Relaxed structures: Ag2GeTe3

In Ag2GeTe3, every Ge atom was replaced by Si, Sn or Pb. Each began in the structure of Ag2GeTe3, and the atoms and the lattice relaxed within its symmetry.

Ag2SiTe3 (Cc), held on the lattice of Ag2GeTe3, relaxed in PBEsol (VASP):
{"group": "Cc", "cell": {"a": 7.553, "b": 13.327, "c": 7.594, "beta": 108.38}, "sites": [["Ag", "4a", 0.0657, 0.0886, 0.9891], ["Ag", "4a", 0.0778, 0.259, 0.4955], ["Si", "4a", 0.0951, 0.4192, 0.0152], ["Te", "4a", 0.4451, 0.4147, 0.1074], ["Te", "4a", 0.4596, 0.0741, 0.145], ["Te", "4a", 0.4607, 0.2354, 0.6147]]}
